Computed properties of TiPtSiP (P4/nmm)

TiPtSiP was derived from ZrPtSiP (P4/nmm; itself made from ZrCuSiAs by substitution) by replacing Zr by Ti.

Structure relaxed by PBEsol in the program VASP. Relaxed separately: the machine-learned potential MACE-MPA-0.

Computing times, on virtual CPUs of a shared server
Method | k-points | One run
PBEsol (VASP) | 10×10×4 | 3.7 min on 1 CPU
MACE-MPA-0 | n/a | under 1 s on 1 CPU
One run is the wall time to compute the 8-atom cell from scratch, at fixed geometry with those k-points, plus any analysis of its bands, orbitals and charges, which differs between methods.

A machine-learned potential finds that this structure, once disturbed, distorts and gains at least 133 meV per atom. The density of states is a broadened average over interpolated bands, and can be 20% or more from the value at the Fermi level itself. The formation energy's elemental references include orthorhombic P.

The crystal is tetragonal (P4/nmm). Its primitive cell in extended XYZ format, in Å:
8
Lattice="3.6493 0 0 0 3.6493 0 0 0 8.7475" pbc="T T T"
Si 1.825 1.825 0
Si 0 0 0
P 0 1.825 2.629
P 1.825 0 6.118
Ti 0 1.825 6.787
Ti 1.825 0 1.961
Pt 0 0 4.374
Pt 1.825 1.825 4.374

At 0 K, MACE-MPA-0 finds it unstable, with imaginary vibration at the zone centre (down to 81i cm⁻¹).

Formation energy (eV/atom): PBEsol gives −0.588, MACE-MPA-0 gives −0.543
Volume per atom (Å³): PBEsol gives 14.56, MACE-MPA-0 gives 14.96
Density of states at E_F (states/eV per atom): PBEsol gives 0.47

It has no band gap in PBEsol, and the states at the Fermi level are mainly Ti d and Pt d.